Relaxed structures: LiLuS2

In LiLuS2, a fraction x of the Lu atoms was replaced by Y. Every composition used one cell of 8 atoms with 2 of these sites, and the atoms and the lattice relaxed.

LiLuS2 (I41/amd), relaxed in LDA (GPAW):
{"group": "I4_1/amd", "origin": 2, "cell": {"a": 5.227, "c": 10.654}, "sites": [["Li", "4b", 0, 0.25, 0.375], ["Lu", "4a", 0, 0.25, 0.875], ["S", "8e", 0, 0.25, 0.1206]]}

LiLuS2 (I41/amd), relaxed in MS0 (VASP):
{"group": "I4_1/amd", "origin": 2, "cell": {"a": 5.298, "c": 10.951}, "sites": [["Li", "4b", 0, 0.25, 0.375], ["Lu", "4a", 0, 0.25, 0.875], ["S", "8e", 0, 0.25, 0.1177]]}

LiLuS2 (I41/amd), relaxed in optB88-vdW (SIESTA):
{"group": "I4_1/amd", "origin": 2, "cell": {"a": 5.34, "c": 10.945}, "sites": [["Li", "4b", 0, 0.25, 0.375], ["Lu", "4a", 0, 0.25, 0.875], ["S", "8e", 0, 0.25, 0.1191]]}

Li2YLuS4 (I-4m2), relaxed in LDA (GPAW):
{"group": "I-4m2", "cell": {"a": 5.28, "c": 10.744}, "sites": [["Li", "2b", 0, 0, 0.5], ["Li", "2d", 0, 0.5, 0.75], ["Lu", "2c", 0, 0.5, 0.25], ["S", "4e", 0, 0, 0.2489], ["S", "4f", 0, 0.5, 0.0066], ["Y", "2a", 0, 0, 0]]}

Li2YLuS4 (I-4m2), relaxed in MS0 (VASP):
{"group": "I-4m2", "cell": {"a": 5.369, "c": 11.057}, "sites": [["Li", "2b", 0, 0, 0.5], ["Li", "2d", 0, 0.5, 0.75], ["Lu", "2c", 0, 0.5, 0.25], ["S", "4e", 0, 0, 0.2466], ["S", "4f", 0, 0.5, 0.0098], ["Y", "2a", 0, 0, 0]]}

Li2YLuS4 (I-4m2), relaxed in TPSSh (VASP):
{"group": "I-4m2", "cell": {"a": 5.333, "c": 10.774}, "sites": [["Li", "2b", 0, 0, 0.5], ["Li", "2d", 0, 0.5, 0.75], ["Lu", "2c", 0, 0.5, 0.25], ["S", "4e", 0, 0, 0.2509], ["S", "4f", 0, 0.5, 0.0043], ["Y", "2a", 0, 0, 0]]}

Li2YLuS4 (I-4m2), relaxed in HSE06 (VASP):
{"group": "I-4m2", "cell": {"a": 5.372, "c": 11.088}, "sites": [["Li", "2b", 0, 0, 0.5], ["Li", "2d", 0, 0.5, 0.75], ["Lu", "2c", 0, 0.5, 0.25], ["S", "4e", 0, 0, 0.2452], ["S", "4f", 0, 0.5, 0.009], ["Y", "2a", 0, 0, 0]]}

Li2YLuS4 (I-4m2), relaxed in optB88-vdW (SIESTA):
{"group": "I-4m2", "cell": {"a": 5.39, "c": 11.028}, "sites": [["Li", "2b", 0, 0, 0.5], ["Li", "2d", 0, 0.5, 0.75], ["Lu", "2c", 0, 0.5, 0.25], ["S", "4e", 0, 0, 0.2473], ["S", "4f", 0, 0.5, 0.0078], ["Y", "2a", 0, 0, 0]]}

LiYS2 (I41/amd), relaxed in PBEsol (VASP):
{"group": "I4_1/amd", "origin": 2, "cell": {"a": 5.379, "c": 10.962}, "sites": [["Li", "4b", 0, 0.25, 0.375], ["S", "8e", 0, 0.25, 0.121], ["Y", "4a", 0, 0.25, 0.875]]}

LiYS2 (I41/amd), relaxed in LDA (GPAW):
{"group": "I4_1/amd", "origin": 2, "cell": {"a": 5.332, "c": 10.823}, "sites": [["Li", "4b", 0, 0.25, 0.375], ["S", "8e", 0, 0.25, 0.122], ["Y", "4a", 0, 0.25, 0.875]]}

LiYS2 (I41/amd), relaxed in MS0 (VASP):
{"group": "I4_1/amd", "origin": 2, "cell": {"a": 5.426, "c": 11.198}, "sites": [["Li", "4b", 0, 0.25, 0.375], ["S", "8e", 0, 0.25, 0.1187], ["Y", "4a", 0, 0.25, 0.875]]}
